Relaxed structures: Ba5Ta4O15

In Ba5Ta4O15, one Ta atom in 4 (3-fold site) was replaced by Sn or Hf. All runs used one cell of 24 atoms, in which the atoms and the lattice relaxed.

Sn substituting for Ta (3-fold site) in Ba5Ta4O15 (P-3m1), 1 in 4, spin-polarized, relaxed in r2SCAN:
24
Lattice="5.7901 0 0 -2.8951 5.0144 0 0 0 11.9858" pbc="T T T"
O 2.895 0.004 0.004
O 1.451 2.505 0.004
O 4.339 2.505 0.004
Ta 2.895 1.671 1.207
O 1.469 0.848 2.259
O 4.321 0.848 2.259
O 2.895 3.318 2.259
Ba 0 3.343 2.513
Sn 0 0 3.608
O 0 1.702 4.661
O -1.421 4.164 4.661
O 1.421 4.164 4.661
Ba 2.895 1.671 5.183
Ba 0 3.343 6.798
O 1.421 0.821 7.399
O 4.369 0.821 7.399
O 2.895 3.373 7.399
Ta 0 0 8.24
Ba 2.895 1.671 9.445
O 0 1.692 9.728
O -1.43 4.168 9.728
O 1.43 4.168 9.728
Ta 0 3.343 10.735
Ba 0 0 11.962

Sn substituting for Ta (3-fold site) in Ba5Ta4O15 (P-3m1), 1 in 4, spin-polarized, relaxed in PBEsol:
24
Lattice="5.7588 0 0 -2.8794 4.9872 0 0 0 11.8933" pbc="T T T"
Ta 2.879 1.662 1.199
O 1.457 0.841 2.246
O 4.302 0.841 2.246
O 2.879 3.305 2.246
Ba 0 3.325 2.51
Sn 0 0 3.608
O 0 1.716 4.643
O -1.393 4.129 4.643
O 1.393 4.129 4.643
Ba 2.879 1.662 5.159
Ba 0 3.325 6.754
O 1.425 0.823 7.325
O 4.333 0.823 7.325
O 2.879 3.341 7.325
Ta 0 0 8.171
Ba 2.879 1.662 9.359
O 0 1.672 9.639
O -1.431 4.151 9.639
O 1.431 4.151 9.639
Ta 0 3.325 10.651
Ba 0 0 11.869
O 2.879 0.002 11.89
O 1.442 2.493 11.89
O 4.317 2.493 11.89

Sn substituting for Ta (3-fold site) in Ba5Ta4O15 (P-3m1), 1 in 4, spin-polarized, relaxed in r2SCAN+D3(BJ):
24
Lattice="5.7742 0 0 -2.8871 5.0006 0 0 0 11.9301" pbc="T T T"
O 2.887 0.003 0.002
O 1.446 2.499 0.002
O 4.328 2.499 0.002
Ta 2.887 1.667 1.205
O 1.464 0.845 2.254
O 4.311 0.845 2.254
O 2.887 3.311 2.254
Ba 0 3.334 2.506
Sn 0 0 3.604
O 0 1.702 4.648
O -1.413 4.15 4.648
O 1.413 4.15 4.648
Ba 2.887 1.667 5.156
Ba 0 3.334 6.778
O 1.421 0.821 7.354
O 4.353 0.821 7.354
O 2.887 3.36 7.354
Ta 0 0 8.193
Ba 2.887 1.667 9.399
O 0 1.685 9.675
O -1.428 4.158 9.675
O 1.428 4.158 9.675
Ta 0 3.334 10.682
Ba 0 0 11.907

Hf substituting for Ta (3-fold site) in Ba5Ta4O15 (P-3m1), 1 in 4, spin-polarized, relaxed in r2SCAN:
24
Lattice="5.8124 0 0 -2.9062 5.0337 0 0 0 11.9657" pbc="T T T"
Ta 2.906 1.678 1.203
O 1.487 0.858 2.244
O 4.326 0.858 2.244
O 2.906 3.317 2.244
Ba 0 3.356 2.51
Hf 0 0 3.646
O 0 1.691 4.673
O -1.442 4.188 4.673
O 1.442 4.188 4.673
Ba 2.906 1.678 5.215
Ba 0 3.356 6.803
O 1.423 0.821 7.379
O 4.39 0.821 7.379
O 2.906 3.391 7.379
Ta 0 0 8.226
Ba 2.906 1.678 9.433
O 0 1.7 9.696
O -1.434 4.184 9.696
O 1.434 4.184 9.696
Ta 0 3.356 10.712
Ba 0 0 11.936
O -1.45 2.519 11.953
O 1.45 2.519 11.953
O 0 5.03 11.953

Hf substituting for Ta (3-fold site) in Ba5Ta4O15 (P-3m1), 1 in 4, spin-polarized, relaxed in PBEsol:
24
Lattice="5.7761 0 0 -2.888 5.0022 0 0 0 11.8756" pbc="T T T"
Ta 2.888 1.667 1.197
O 1.468 0.848 2.233
O 4.308 0.848 2.233
O 2.888 3.307 2.233
Ba 0 3.335 2.511
Hf 0 0 3.639
O 0 1.698 4.648
O -1.417 4.153 4.648
O 1.417 4.153 4.648
Ba 2.888 1.667 5.186
Ba 0 3.335 6.749
O 1.427 0.824 7.308
O 4.35 0.824 7.308
O 2.888 3.355 7.308
Ta 0 0 8.159
Ba 2.888 1.667 9.348
O 0 1.678 9.613
O -1.435 4.163 9.613
O 1.435 4.163 9.613
Ta 0 3.335 10.631
Ba 0 0 11.848
O -1.44 2.503 11.86
O 1.44 2.503 11.86
O 0 4.998 11.86

Hf substituting for Ta (3-fold site) in Ba5Ta4O15 (P-3m1), 1 in 4, spin-polarized, relaxed in r2SCAN+D3(BJ):
24
Lattice="5.7961 0 0 -2.8981 5.0196 0 0 0 11.9137" pbc="T T T"
Ta 2.898 1.673 1.2
O 1.481 0.855 2.24
O 4.315 0.855 2.24
O 2.898 3.309 2.24
Ba 0 3.346 2.503
Hf 0 0 3.639
O 0 1.691 4.661
O -1.434 4.174 4.661
O 1.434 4.174 4.661
Ba 2.898 1.673 5.188
Ba 0 3.346 6.783
O 1.423 0.821 7.338
O 4.374 0.821 7.338
O 2.898 3.377 7.338
Ta 0 0 8.182
Ba 2.898 1.673 9.389
O 0 1.693 9.648
O -1.432 4.173 9.648
O 1.432 4.173 9.648
Ta 0 3.346 10.663
Ba 0 0 11.884
O -1.446 2.512 11.901
O 1.446 2.512 11.901
O 0 5.016 11.901
